Relaxed structures: WTe2

One point defect at a time was put into WTe2: Te vacancy (site 1 of 4); Te vacancy (site 3 of 4); W vacancy (site 1 of 2). The perfect cell has 24 atoms. Its lattice was held, and the atoms relaxed.

A neutral Te vacancy (site 1 of 4) in WTe2 (Pmn21), 24-atom cell, relaxed in PBE+D3(BJ):
23
Lattice="6.9758 0 0 3.4879 -6.2645 0 -3.4879 0 -13.5994" pbc="T T T"
W 1.744 -3.679 -13.596
W 5.232 -3.605 -13.535
W -0.129 -5.762 -13.322
W 3.617 -5.762 -13.322
Te 0.006 -1.996 -12.114
Te 3.482 -1.996 -12.114
Te 1.744 -5.246 -11.404
Te 5.232 -5.104 -11.271
Te 1.744 -2.045 -8.832
Te 5.232 -2.048 -8.825
Te 3.484 -5.154 -8.148
Te 6.98 -5.154 -8.148
W 0.004 -2.671 -6.837
W 3.484 -2.671 -6.837
W 5.232 -0.455 -6.603
W 1.744 -0.448 -6.621
Te 1.744 -4.23 -5.282
Te 5.232 -4.229 -5.282
Te 0.011 -1.075 -4.62
Te 3.477 -1.075 -4.62
Te 3.457 -4.179 -1.969
Te 7.007 -4.179 -1.969
Te 5.232 -1.111 -1.314

A neutral Te vacancy (site 3 of 4) in WTe2 (Pmn21), 24-atom cell, relaxed in PBE+D3(BJ):
23
Lattice="6.9758 0 0 3.4879 -6.2645 0 -3.4879 0 -13.5994" pbc="T T T"
W 0 -5.564 -13.392
W 3.488 -5.571 -13.418
Te 0 -1.775 -12.069
Te 3.488 -1.779 -12.053
Te 1.751 -4.968 -11.417
Te 5.225 -4.968 -11.417
Te 1.738 -2.318 -8.785
Te 5.238 -2.318 -8.785
Te 6.976 -5.498 -8.074
Te 3.488 -5.431 -8.129
W 0 -2.915 -6.774
W 3.488 -2.942 -6.797
W 1.661 -0.772 -6.578
W 5.315 -0.772 -6.578
Te 1.772 -4.528 -5.231
Te 5.204 -4.528 -5.231
Te 3.488 -1.317 -4.616
Te 3.488 -3.968 -1.993
Te 6.976 -3.939 -2.011
Te 1.729 -0.865 -1.376
Te 5.247 -0.865 -1.376
W 5.237 -3.338 -0.014
W 8.715 -3.338 -0.014

A neutral W vacancy (site 1 of 2) in WTe2 (Pmn21), 24-atom cell, relaxed in PBE+D3(BJ):
23
Lattice="6.9758 0 0 3.4879 -6.2645 0 -3.4879 0 -13.5994" pbc="T T T"
W -0.003 -5.487 -13.464
W 3.491 -5.487 -13.464
Te 0.013 -1.695 -12.095
Te 3.474 -1.695 -12.095
Te 1.744 -4.91 -11.465
Te 5.232 -4.894 -11.468
Te 5.232 -2.329 -8.786
Te 1.744 -2.72 -8.412
Te 3.581 -5.535 -8.123
Te 6.883 -5.535 -8.123
W 3.821 -3.178 -6.635
W 6.643 -3.178 -6.635
W 5.232 -0.747 -6.608
Te 1.744 -4.5 -5.272
Te 5.232 -4.626 -4.906
Te 0.107 -1.315 -4.777
Te 3.381 -1.315 -4.777
Te 3.478 -3.85 -2.048
Te 6.986 -3.85 -2.048
Te 1.744 -0.777 -1.4
Te 5.232 -0.787 -1.435
W 5.232 -3.259 -0.067
W 8.72 -3.24 -0.044
